Relaxed structures: Sr2FeAuO6

In Sr2FeAuO6, every Au atom was replaced by Cu or Ag. Each began in the structure of Sr2FeAuO6, and the atoms and the lattice relaxed within its symmetry.

Sr2FeAuO6 (R-3), spin-polarized, not the ground state, relaxed in PBEsol:
{"group": "R-3", "cell": {"a": 5.601, "c": 13.268}, "sites": [["Au", "3b", 0, 0, 0.5], ["Fe", "3a", 0, 0, 0], ["O", "18f", 0.0192, 0.4513, 0.7476], ["Sr", "6c", 0, 0, 0.2488]]}

Sr2FeAuO6 (R-3), spin-polarized, not the ground state, relaxed in HSE06 (doubtful):
{"group": "R-3", "cell": {"a": 5.604, "c": 13.471}, "sites": [["Au", "3b", 0, 0, 0.5], ["Fe", "3a", 0, 0, 0], ["O", "18f", 0.0011, 0.5527, 0.2501], ["Sr", "6c", 0, 0, 0.2501]]}

Sr2FeCuO6 (R-3), spin-polarized, relaxed in r2SCAN (doubtful):
{"group": "R-3", "cell": {"a": 5.418, "c": 13.213}, "sites": [["Cu", "3b", 0, 0, 0.5], ["Fe", "3a", 0, 0, 0], ["O", "18f", 0.0104, 0.4845, 0.7476], ["Sr", "6c", 0, 0, 0.25]]}

Sr2FeCuO6 (R-3), spin-polarized, relaxed in HSE06 (doubtful):
{"group": "R-3", "cell": {"a": 5.4, "c": 13.132}, "sites": [["Cu", "3b", 0, 0, 0.5], ["Fe", "3a", 0, 0, 0], ["O", "18f", 0.0106, 0.4771, 0.7476], ["Sr", "6c", 0, 0, 0.2501]]}

Sr2FeAgO6 (R-3), spin-polarized, relaxed in HSE06:
{"group": "R-3", "cell": {"a": 5.588, "c": 13.391}, "sites": [["Ag", "3b", 0, 0, 0.5], ["Fe", "3a", 0, 0, 0], ["O", "18f", 0.0193, 0.4597, 0.7466], ["Sr", "6c", 0, 0, 0.2493]]}

Sr2FeCuO6 (R-3), held on the lattice of Sr2FeAuO6, spin-polarized, relaxed in PBEsol:
{"group": "R-3", "cell": {"a": 5.6, "c": 13.269}, "sites": [["Cu", "3b", 0, 0, 0.5], ["Fe", "3a", 0, 0, 0], ["O", "18f", 0.0138, 0.4781, 0.7478], ["Sr", "6c", 0, 0, 0.2498]]}

Sr2FeCuO6 (R-3), held on the lattice of Sr2FeAuO6, spin-polarized, relaxed in r2SCAN (doubtful):
{"group": "R-3", "cell": {"a": 5.626, "c": 13.464}, "sites": [["Cu", "3b", 0, 0, 0.5], ["Fe", "3a", 0, 0, 0], ["O", "18f", 0.0158, 0.4765, 0.7471], ["Sr", "6c", 0, 0, 0.2497]]}

Sr2FeCuO6 (R-3), held on the lattice of Sr2FeAuO6, spin-polarized, relaxed in HSE06 (doubtful):
{"group": "R-3", "cell": {"a": 5.604, "c": 13.471}, "sites": [["Cu", "3b", 0, 0, 0.5], ["Fe", "3a", 0, 0, 0], ["O", "18f", 0.0151, 0.4678, 0.747], ["Sr", "6c", 0, 0, 0.2497]]}
